Relaxed structures: MgZnSiGeO6

Biaxial strain was applied to MgZnSiGeO6 in the (0001) plane. Positive strain is tensile. Indices refer to the conventional cell of the ordered crystal (R3). The atoms and the rest of the lattice relaxed, so that the only stress is the imposed one.

MgZnSiGeO6 (R3), -3% biaxial strain in the (0001) plane, relaxed in PBE:
{"group": "R3", "cell": {"a": 4.762, "c": 14.138}, "sites": [["Ge", "3a", 0, 0, 0.844], ["Mg", "3a", 0, 0, 0.644], ["O", "9b", 0.0408, 0.679, 0.9052], ["O", "9b", 0.0469, 0.3347, 0.7567], ["Si", "3a", 0, 0, 0.159], ["Zn", "3a", 0, 0, 0.3671]]}

MgZnSiGeO6 (R3), -1.5% biaxial strain in the (0001) plane, relaxed in PBE:
{"group": "R3", "cell": {"a": 4.836, "c": 14.018}, "sites": [["Ge", "3a", 0, 0, 0.8444], ["Mg", "3a", 0, 0, 0.6425], ["O", "9b", 0.043, 0.6809, 0.9053], ["O", "9b", 0.0476, 0.3345, 0.7564], ["Si", "3a", 0, 0, 0.1587], ["Zn", "3a", 0, 0, 0.3694]]}

MgZnSiGeO6 (R3), +1.5% biaxial strain in the (0001) plane, relaxed in PBE:
{"group": "R3", "cell": {"a": 4.983, "c": 13.796}, "sites": [["Ge", "3a", 0, 0, 0.8451], ["Mg", "3a", 0, 0, 0.6396], ["O", "9b", 0.0466, 0.6839, 0.9054], ["O", "9b", 0.0477, 0.3342, 0.756], ["Si", "3a", 0, 0, 0.1583], ["Zn", "3a", 0, 0, 0.373]]}

MgZnSiGeO6 (R3), +3% biaxial strain in the (0001) plane, relaxed in PBE:
{"group": "R3", "cell": {"a": 5.057, "c": 13.693}, "sites": [["Ge", "3a", 0, 0, 0.8455], ["Mg", "3a", 0, 0, 0.6383], ["O", "9b", 0.0472, 0.3341, 0.7558], ["O", "9b", 0.0481, 0.6849, 0.9054], ["Si", "3a", 0, 0, 0.1581], ["Zn", "3a", 0, 0, 0.3745]]}

MgZnSiGeO6 (R3), +3% biaxial strain in the (0001) plane, other dimensions held, relaxed in PBE:
{"group": "R3", "cell": {"a": 5.057, "c": 13.904}, "sites": [["Ge", "3a", 0, 0, 0.8446], ["Mg", "3a", 0, 0, 0.638], ["O", "9b", 0.0473, 0.3343, 0.7564], ["O", "9b", 0.0481, 0.6855, 0.9046], ["Si", "3a", 0, 0, 0.1588], ["Zn", "3a", 0, 0, 0.3755]]}
